Relaxed structures: ZnIn2Se4

The amount of Si in ZnIn2Se4 was varied, by putting it in place of one In atom in cells of 35 and 14 atoms. In each cell the atoms and the lattice relaxed.

Si substituting for In in ZnIn2Se4 (I-42m), 10% Si, relaxed in PBE (GPAW):
{"group": "I-4", "cell": {"a": 13.091, "c": 11.487}, "sites": [["In", "2d", 0, 0.5, 0.75], ["In", "8g", 0.097, 0.8002, 0.7521], ["In", "8g", 0.1021, 0.7978, 0.2568], ["Se", "8g", 0.0426, 0.6351, 0.1258], ["Se", "8g", 0.0487, 0.1429, 0.3917], ["Se", "8g", 0.0569, 0.1552, 0.8919], ["Se", "8g", 0.06, 0.647, 0.609], ["Se", "8g", 0.2455, 0.2461, 0.1024], ["Si", "2c", 0, 0.5, 0.25], ["Zn", "2a", 0, 0, 0], ["Zn", "8g", 0.0937, 0.3006, 0.4997]]}

Si substituting for In in ZnIn2Se4 (I-42m), 25% Si, relaxed in PBE (GPAW):
14
Lattice="-2.949 2.9231 -5.5749 2.949 -2.9231 -5.5749 -5.9649 -5.9121 0" pbc="T T T"
Se -1.47 -1.454 -10.041
Se -4.715 -4.309 -9.76
Si -5.948 -2.972 -8.282
In -2.966 -0.016 -8.297
Se -7.234 -4.251 -6.841
Se -1.61 -4.287 -6.829
Se -4.662 -1.694 -6.841
Se 1.576 -1.593 -6.829
Zn -5.825 -5.953 -5.572
Zn -0.173 -5.838 -5.572
Se -1.513 -1.502 -4.466
Se -4.232 -4.559 -4.185
In -2.966 -0.016 -2.873
In -5.948 -2.972 -2.812
